V2MoCu3 (P4/mmm)

This crystal was built from V2MoIr3 (P4/mmm) by replacing Ir by Cu.

We optimised the atoms and lattice with plane-wave r2SCAN in our DFT code, keeping the symmetry. For comparison we relaxed it with PBEsol (our DFT code).

Computing times, on virtual CPUs of a shared AMD EPYC server
Method | k-points | One run
r2SCAN (our DFT code) | 13×13×3 | 40 s on 1 CPU
PBEsol (our DFT code) | 13×13×3 | 27 s on 1 CPU
r2SCAN+SOC (our DFT code) | 13×13×3 | 62 s on 1 CPU
TM (VASP) | 13×13×3 | not given
HSE06 (our DFT code) | 11×11×3 | 43 s on 4 CPUs
One run is the wall time to compute the 6-atom cell from scratch, at fixed geometry with those k-points, plus any analysis of its bands, orbitals and charges, which differs between methods.

The plasma energy is the unscreened one, from the bands' slopes on the Fermi surface, which was sampled on a fine grid of its own, and not on the k-mesh. It is not the plasmon's energy, which is shifted by transitions between bands. Among metals that have been measured, Drude fits to optical data mostly come within 10% of such values for simple and noble metals. They are up to about 40% lower for transition metals and their compounds, and lower still for strongly correlated ones. The mean over directions is a root mean square, and can be far from the value in any one direction: here the values in the basal plane and along c differ by a factor of up to 1.9. The product ρλ of resistivity and mean free path follows from the Fermi surface alone, which was sampled on a fine grid of its own, and not on the k-mesh. It assumes one mean free path λ for all electrons, and gives neither ρ nor λ by itself. The smaller it is, the less resistivity a thin film's or wire's surfaces add. As a guide to real films it is rough: among metals that have been measured, fits to resistivity against thickness match it for some, and are larger for most, at times tenfold. The mean over directions is a harmonic one, and can be far from the value in any one direction: here the values in the basal plane and along c differ by a factor of up to 3.5.

Property | r2SCAN | PBEsol
Formation energy (eV/atom) | 0.175 | 0.161
Volume per atom (Å³) | 12.76 | 12.54
Drude plasma energy (mean over directions), in eV | 6.54 | 6.61
Resistivity times mean free path, ρλ (mean over directions), in 10⁻¹⁶ Ω m² | 5.57 | 5.48

It has no band gap in r2SCAN, and the states at the Fermi level are mainly V d and Mo d. It has none in HSE06 either.

At 0 K, PBEsol finds no imaginary vibration in a supercell of 300 atoms. In r2SCAN it is unstable against its elements.

The crystal is tetragonal (P4/mmm). Its primitive cell in fractional coordinates:
a, b, c = 2.537, 2.537, 11.895 Å; α, β, γ = 90°, 90°, 90°
V 0 0 0.3387
V 0 0 0.6613
Mo 0 0 0
Cu 0.5 0.5 0.5
Cu 0.5 0.5 0.175
Cu 0.5 0.5 0.825